Relaxed structures: Ag2CuIn

In Ag2CuIn, every Ag atom was replaced by Ni, Pd or Sn. Each began in the structure of Ag2CuIn, and the atoms and the lattice relaxed within its symmetry.

Ag2CuIn (P4/mmm), relaxed in r2SCAN (our DFT code):
{"group": "P4/mmm", "cell": {"a": 3.989, "c": 4.25}, "sites": [["Ag", "2f", 0, 0.5, 0], ["Cu", "1d", 0.5, 0.5, 0.5], ["In", "1b", 0, 0, 0.5]]}

Ag2CuIn (P4/mmm), relaxed in SCAN (VASP):
{"group": "P4/mmm", "cell": {"a": 3.974, "c": 4.22}, "sites": [["Ag", "2f", 0, 0.5, 0], ["Cu", "1d", 0.5, 0.5, 0.5], ["In", "1b", 0, 0, 0.5]]}

Ag2CuIn (P4/mmm), relaxed in HSE06 (our DFT code):
{"group": "P4/mmm", "cell": {"a": 4.068, "c": 4.176}, "sites": [["Ag", "2f", 0, 0.5, 0], ["Cu", "1d", 0.5, 0.5, 0.5], ["In", "1b", 0, 0, 0.5]]}

Ag2CuIn (P4/mmm), relaxed in HSE03 (our DFT code):
{"group": "P4/mmm", "cell": {"a": 4.072, "c": 4.182}, "sites": [["Ag", "2f", 0, 0.5, 0], ["Cu", "1d", 0.5, 0.5, 0.5], ["In", "1b", 0, 0, 0.5]]}

Ag2CuIn (P4/mmm), relaxed in vdW-DF-cx (SIESTA):
{"group": "P4/mmm", "cell": {"a": 4.002, "c": 4.24}, "sites": [["Ag", "2f", 0, 0.5, 0], ["Cu", "1d", 0.5, 0.5, 0.5], ["In", "1b", 0, 0, 0.5]]}

Ni2CuIn (P4/mmm), relaxed in HSE06 (our DFT code):
{"group": "P4/mmm", "cell": {"a": 3.848, "c": 3.527}, "sites": [["Cu", "1d", 0.5, 0.5, 0.5], ["In", "1b", 0, 0, 0.5], ["Ni", "2f", 0, 0.5, 0]]}

Ni2CuIn (P4/mmm), relaxed in HSE03 (our DFT code):
{"group": "P4/mmm", "cell": {"a": 3.85, "c": 3.533}, "sites": [["Cu", "1d", 0.5, 0.5, 0.5], ["In", "1b", 0, 0, 0.5], ["Ni", "2f", 0, 0.5, 0]]}

Ni2CuIn (P4/mmm), relaxed in vdW-DF-cx (SIESTA):
{"group": "P4/mmm", "cell": {"a": 3.855, "c": 3.527}, "sites": [["Cu", "1d", 0.5, 0.5, 0.5], ["In", "1b", 0, 0, 0.5], ["Ni", "2f", 0, 0.5, 0]]}

Pd2CuIn (P4/mmm), relaxed in SCAN (VASP):
{"group": "P4/mmm", "cell": {"a": 4.041, "c": 3.697}, "sites": [["Cu", "1d", 0.5, 0.5, 0.5], ["In", "1b", 0, 0, 0.5], ["Pd", "2f", 0, 0.5, 0]]}

Pd2CuIn (P4/mmm), relaxed in HSE03 (our DFT code):
{"group": "P4/mmm", "cell": {"a": 4.074, "c": 3.725}, "sites": [["Cu", "1d", 0.5, 0.5, 0.5], ["In", "1b", 0, 0, 0.5], ["Pd", "2f", 0, 0.5, 0]]}

Pd2CuIn (P4/mmm), relaxed in vdW-DF-cx (SIESTA):
{"group": "P4/mmm", "cell": {"a": 4.037, "c": 3.736}, "sites": [["Cu", "1d", 0.5, 0.5, 0.5], ["In", "1b", 0, 0, 0.5], ["Pd", "2f", 0, 0.5, 0]]}

Sn2CuIn (P4/mmm), unstable to distortion according to a learned potential, relaxed in SCAN (VASP):
{"group": "P4/mmm", "cell": {"a": 4.59, "c": 4.261}, "sites": [["Cu", "1d", 0.5, 0.5, 0.5], ["In", "1b", 0, 0, 0.5], ["Sn", "2f", 0, 0.5, 0]]}

Sn2CuIn (P4/mmm), unstable to distortion according to a learned potential, relaxed in HSE06 (our DFT code):
{"group": "P4/mmm", "cell": {"a": 4.626, "c": 4.314}, "sites": [["Cu", "1d", 0.5, 0.5, 0.5], ["In", "1b", 0, 0, 0.5], ["Sn", "2f", 0, 0.5, 0]]}

Sn2CuIn (P4/mmm), unstable to distortion according to a learned potential, relaxed in HSE03 (our DFT code):
{"group": "P4/mmm", "cell": {"a": 4.632, "c": 4.321}, "sites": [["Cu", "1d", 0.5, 0.5, 0.5], ["In", "1b", 0, 0, 0.5], ["Sn", "2f", 0, 0.5, 0]]}

Sn2CuIn (P4/mmm), unstable to distortion according to a learned potential, relaxed in vdW-DF-cx (SIESTA):
{"group": "P4/mmm", "cell": {"a": 4.598, "c": 4.291}, "sites": [["Cu", "1d", 0.5, 0.5, 0.5], ["In", "1b", 0, 0, 0.5], ["Sn", "2f", 0, 0.5, 0]]}

Sn2CuIn (P4/mmm), held on the lattice of Ag2CuIn, relaxed in r2SCAN (our DFT code):
{"group": "P4/mmm", "cell": {"a": 3.989, "c": 4.25}, "sites": [["Cu", "1d", 0.5, 0.5, 0.5], ["In", "1b", 0, 0, 0.5], ["Sn", "2f", 0, 0.5, 0]]}

Sn2CuIn (P4/mmm), held on the lattice of Ag2CuIn, relaxed in PBEsol (our DFT code):
{"group": "P4/mmm", "cell": {"a": 3.965, "c": 4.183}, "sites": [["Cu", "1d", 0.5, 0.5, 0.5], ["In", "1b", 0, 0, 0.5], ["Sn", "2f", 0, 0.5, 0]]}

Sn2CuIn (P4/mmm), held on the lattice of Ag2CuIn, relaxed in LDA (GPAW):
{"group": "P4/mmm", "cell": {"a": 3.917, "c": 4.123}, "sites": [["Cu", "1d", 0.5, 0.5, 0.5], ["In", "1b", 0, 0, 0.5], ["Sn", "2f", 0, 0.5, 0]]}

Sn2CuIn (P4/mmm), held on the lattice of Ag2CuIn, relaxed in SCAN (VASP):
{"group": "P4/mmm", "cell": {"a": 3.974, "c": 4.221}, "sites": [["Cu", "1d", 0.5, 0.5, 0.5], ["In", "1b", 0, 0, 0.5], ["Sn", "2f", 0, 0.5, 0]]}

Sn2CuIn (P4/mmm), held on the lattice of Ag2CuIn, relaxed in HSE06 (our DFT code):
{"group": "P4/mmm", "cell": {"a": 4.068, "c": 4.176}, "sites": [["Cu", "1d", 0.5, 0.5, 0.5], ["In", "1b", 0, 0, 0.5], ["Sn", "2f", 0, 0.5, 0]]}

Sn2CuIn (P4/mmm), held on the lattice of Ag2CuIn, relaxed in HSE03 (our DFT code):
{"group": "P4/mmm", "cell": {"a": 4.072, "c": 4.182}, "sites": [["Cu", "1d", 0.5, 0.5, 0.5], ["In", "1b", 0, 0, 0.5], ["Sn", "2f", 0, 0.5, 0]]}

Sn2CuIn (P4/mmm), held on the lattice of Ag2CuIn, relaxed in vdW-DF-cx (SIESTA):
{"group": "P4/mmm", "cell": {"a": 4.002, "c": 4.24}, "sites": [["Cu", "1d", 0.5, 0.5, 0.5], ["In", "1b", 0, 0, 0.5], ["Sn", "2f", 0, 0.5, 0]]}
